Relaxed structures: Ga4SnSb2Te

Hydrostatic pressure was applied to Ga4SnSb2Te. The atoms and the lattice relaxed at each pressure.

Ga4SnSb2Te (I-42m), relaxed in r2SCAN+rVV10+SOC (our DFT code):
{"group": "I-42m", "cell": {"a": 6.132, "c": 12.324}, "sites": [["Ga", "8i", 0.2407, 0.2407, 0.8735], ["Sb", "4d", 0, 0.5, 0.25], ["Sn", "2a", 0, 0, 0], ["Te", "2b", 0, 0, 0.5]]}

Ga4SnSb2Te (I-42m), relaxed in MS0 (VASP):
{"group": "I-42m", "cell": {"a": 6.138, "c": 12.33}, "sites": [["Ga", "8i", 0.2427, 0.2427, 0.8746], ["Sb", "4d", 0, 0.5, 0.25], ["Sn", "2a", 0, 0, 0], ["Te", "2b", 0, 0, 0.5]]}

Ga4SnSb2Te (I-42m), at 2 GPa, relaxed in r2SCAN (our DFT code):
{"group": "I-42m", "cell": {"a": 6.085, "c": 12.229}, "sites": [["Ga", "8i", 0.2411, 0.2411, 0.8736], ["Sb", "4d", 0, 0.5, 0.25], ["Sn", "2a", 0, 0, 0], ["Te", "2b", 0, 0, 0.5]]}

Ga4SnSb2Te (I-42m), at 2 GPa, relaxed in PBEsol (our DFT code):
{"group": "I-42m", "cell": {"a": 6.06, "c": 12.172}, "sites": [["Ga", "8i", 0.2418, 0.2418, 0.8737], ["Sb", "4d", 0, 0.5, 0.25], ["Sn", "2a", 0, 0, 0], ["Te", "2b", 0, 0, 0.5]]}

Ga4SnSb2Te (I-42m), at 2 GPa, relaxed in r2SCAN+rVV10+SOC (our DFT code):
{"group": "I-42m", "cell": {"a": 6.059, "c": 12.173}, "sites": [["Ga", "8i", 0.2413, 0.2413, 0.8736], ["Sb", "4d", 0, 0.5, 0.25], ["Sn", "2a", 0, 0, 0], ["Te", "2b", 0, 0, 0.5]]}

Ga4SnSb2Te (I-42m), at 2 GPa, relaxed in MS0 (VASP):
{"group": "I-42m", "cell": {"a": 6.073, "c": 12.184}, "sites": [["Ga", "8i", 0.2424, 0.2424, 0.8742], ["Sb", "4d", 0, 0.5, 0.25], ["Sn", "2a", 0, 0, 0], ["Te", "2b", 0, 0, 0.5]]}

Ga4SnSb2Te (I-42m), at 2 GPa, relaxed in HSE06 (our DFT code):
{"group": "I-42m", "cell": {"a": 6.095, "c": 12.247}, "sites": [["Ga", "8i", 0.2413, 0.2413, 0.8735], ["Sb", "4d", 0, 0.5, 0.25], ["Sn", "2a", 0, 0, 0], ["Te", "2b", 0, 0, 0.5]]}

Ga4SnSb2Te (I-42m), at 2 GPa, relaxed in LDA (CP2K):
{"group": "I-42m", "cell": {"a": 6.007, "c": 12.062}, "sites": [["Ga", "8i", 0.2407, 0.2407, 0.8739], ["Sb", "4d", 0, 0.5, 0.25], ["Sn", "2a", 0, 0, 0], ["Te", "2b", 0, 0, 0.5]]}

Ga4SnSb2Te (I-42m), at 4 GPa, relaxed in r2SCAN (our DFT code):
{"group": "I-42m", "cell": {"a": 6.021, "c": 12.095}, "sites": [["Ga", "8i", 0.2416, 0.2416, 0.8737], ["Sb", "4d", 0, 0.5, 0.25], ["Sn", "2a", 0, 0, 0], ["Te", "2b", 0, 0, 0.5]]}

Ga4SnSb2Te (I-42m), at 4 GPa, relaxed in PBEsol (our DFT code):
{"group": "I-42m", "cell": {"a": 5.995, "c": 12.037}, "sites": [["Ga", "8i", 0.2422, 0.2422, 0.8738], ["Sb", "4d", 0, 0.5, 0.25], ["Sn", "2a", 0, 0, 0], ["Te", "2b", 0, 0, 0.5]]}

Ga4SnSb2Te (I-42m), at 4 GPa, relaxed in r2SCAN+rVV10+SOC (our DFT code):
{"group": "I-42m", "cell": {"a": 5.997, "c": 12.044}, "sites": [["Ga", "8i", 0.2418, 0.2418, 0.8737], ["Sb", "4d", 0, 0.5, 0.25], ["Sn", "2a", 0, 0, 0], ["Te", "2b", 0, 0, 0.5]]}

Ga4SnSb2Te (I-42m), at 4 GPa, relaxed in MS0 (VASP):
{"group": "I-42m", "cell": {"a": 6.017, "c": 12.057}, "sites": [["Ga", "8i", 0.2424, 0.2424, 0.874], ["Sb", "4d", 0, 0.5, 0.25], ["Sn", "2a", 0, 0, 0], ["Te", "2b", 0, 0, 0.5]]}

Ga4SnSb2Te (I-42m), at 4 GPa, relaxed in HSE06 (our DFT code):
{"group": "I-42m", "cell": {"a": 6.03, "c": 12.112}, "sites": [["Ga", "8i", 0.2418, 0.2418, 0.8737], ["Sb", "4d", 0, 0.5, 0.25], ["Sn", "2a", 0, 0, 0], ["Te", "2b", 0, 0, 0.5]]}

Ga4SnSb2Te (I-42m), at 4 GPa, relaxed in LDA (CP2K):
{"group": "I-42m", "cell": {"a": 5.947, "c": 11.938}, "sites": [["Ga", "8i", 0.241, 0.241, 0.874], ["Sb", "4d", 0, 0.5, 0.25], ["Sn", "2a", 0, 0, 0], ["Te", "2b", 0, 0, 0.5]]}

Ga4SnSb2Te (I-42m), at 8 GPa, relaxed in r2SCAN (our DFT code):
{"group": "I-42m", "cell": {"a": 5.916, "c": 11.875}, "sites": [["Ga", "8i", 0.2425, 0.2425, 0.8739], ["Sb", "4d", 0, 0.5, 0.25], ["Sn", "2a", 0, 0, 0], ["Te", "2b", 0, 0, 0.5]]}

Ga4SnSb2Te (I-42m), at 8 GPa, relaxed in PBEsol (our DFT code):
{"group": "I-42m", "cell": {"a": 5.889, "c": 11.816}, "sites": [["Ga", "8i", 0.243, 0.243, 0.874], ["Sb", "4d", 0, 0.5, 0.25], ["Sn", "2a", 0, 0, 0], ["Te", "2b", 0, 0, 0.5]]}

Ga4SnSb2Te (I-42m), at 8 GPa, relaxed in r2SCAN+rVV10+SOC (our DFT code):
{"group": "I-42m", "cell": {"a": 5.895, "c": 11.832}, "sites": [["Ga", "8i", 0.2426, 0.2426, 0.8739], ["Sb", "4d", 0, 0.5, 0.25], ["Sn", "2a", 0, 0, 0], ["Te", "2b", 0, 0, 0.5]]}

Ga4SnSb2Te (I-42m), at 8 GPa, relaxed in MS0 (VASP):
{"group": "I-42m", "cell": {"a": 5.903, "c": 11.865}, "sites": [["Ga", "8i", 0.2426, 0.2426, 0.8744], ["Sb", "4d", 0, 0.5, 0.25], ["Sn", "2a", 0, 0, 0], ["Te", "2b", 0, 0, 0.5]]}

Ga4SnSb2Te (I-42m), at 8 GPa, relaxed in HSE06 (our DFT code):
{"group": "I-42m", "cell": {"a": 5.924, "c": 11.891}, "sites": [["Ga", "8i", 0.2426, 0.2426, 0.8739], ["Sb", "4d", 0, 0.5, 0.25], ["Sn", "2a", 0, 0, 0], ["Te", "2b", 0, 0, 0.5]]}

Ga4SnSb2Te (I-42m), at 8 GPa, relaxed in LDA (CP2K):
{"group": "I-42m", "cell": {"a": 5.847, "c": 11.732}, "sites": [["Ga", "8i", 0.2417, 0.2417, 0.8742], ["Sb", "4d", 0, 0.5, 0.25], ["Sn", "2a", 0, 0, 0], ["Te", "2b", 0, 0, 0.5]]}
